Relaxed structures: TeSe2

Biaxial strain was applied to TeSe2 in the (110) plane. Positive strain is tensile. The atoms and the rest of the lattice relaxed, so that the only stress is the imposed one.

TeSe2 (P43212), relaxed in PBE (GPAW):
{"group": "P4_32_12", "cell": {"a": 6.488, "c": 9.173}, "sites": [["Se", "8b", 0.1023, 0.299, 0.7833], ["Te", "4a", 0.0433, 0.0433, 0]]}

TeSe2 (P43212), -1% biaxial strain in the (110) plane, relaxed in PBE (GPAW):
{"group": "C222_1", "cell": {"a": 9.082, "b": 9.214, "c": 9.083}, "sites": [["Se", "8c", 0.0962, 0.2017, 0.9687], ["Se", "8c", 0.1985, 0.4021, 0.2184], ["Te", "4a", 0.0387, 0.5, 0], ["Te", "4b", 0, 0.0426, 0.75]]}

TeSe2 (P43212), +1% biaxial strain in the (110) plane, relaxed in PBE (GPAW):
{"group": "C222_1", "cell": {"a": 9.145, "b": 9.266, "c": 9.266}, "sites": [["Se", "8c", 0.0991, 0.2971, 0.0353], ["Se", "8c", 0.1999, 0.1004, 0.7856], ["Te", "4a", 0.0442, 0, 0], ["Te", "4b", 0, 0.4521, 0.25]]}

TeSe2 (P43212), +2% biaxial strain in the (110) plane, relaxed in PBE (GPAW):
{"group": "C222_1", "cell": {"a": 9.123, "b": 9.358, "c": 9.358}, "sites": [["Se", "8c", 0.1002, 0.2946, 0.0375], ["Se", "8c", 0.1993, 0.1025, 0.7879], ["Te", "4a", 0.0454, 0, 0], ["Te", "4b", 0, 0.4474, 0.25]]}

TeSe2 (P43212), +2% biaxial strain in the (110) plane, other dimensions held, relaxed in PBE (GPAW):
{"group": "C222_1", "cell": {"a": 9.174, "b": 9.358, "c": 9.358}, "sites": [["Se", "8c", 0.1007, 0.2947, 0.0377], ["Se", "8c", 0.2005, 0.1024, 0.7881], ["Te", "4a", 0.0473, 0, 0], ["Te", "4b", 0, 0.4471, 0.25]]}
